Relaxed structures: Pt3Zn3Sn2

In Pt3Zn3Sn2, every Sn atom was replaced by Ga or In. Each began in the structure of Pt3Zn3Sn2, and the atoms and the lattice relaxed within its symmetry.

Pt3Zn3Sn2 (Pmm2), relaxed in PBEsol (GPAW) (doubtful):
{"group": "Pmm2", "cell": {"a": 4.079, "b": 5.715, "c": 5.779}, "sites": [["Pt", "1c", 0.5, 0, 0.7137], ["Pt", "2h", 0.5, 0.2454, 0.1656], ["Sn", "1a", 0, 0, 0.3824], ["Sn", "1d", 0.5, 0.5, 0.6078], ["Zn", "1b", 0, 0.5, 0.2348], ["Zn", "2g", 0, 0.2426, 0.865]]}

Pt3Zn3Ga2 (Pmm2), held on the lattice of Pt3Zn3Sn2, relaxed in PBEsol (GPAW) (doubtful):
{"group": "Pmm2", "cell": {"a": 4.081, "b": 5.715, "c": 5.775}, "sites": [["Ga", "1a", 0, 0, 0.3782], ["Ga", "1d", 0.5, 0.5, 0.5972], ["Pt", "1c", 0.5, 0, 0.6861], ["Pt", "2h", 0.5, 0.238, 0.2007], ["Zn", "1b", 0, 0.5, 0.2318], ["Zn", "2g", 0, 0.2457, 0.8526]]}
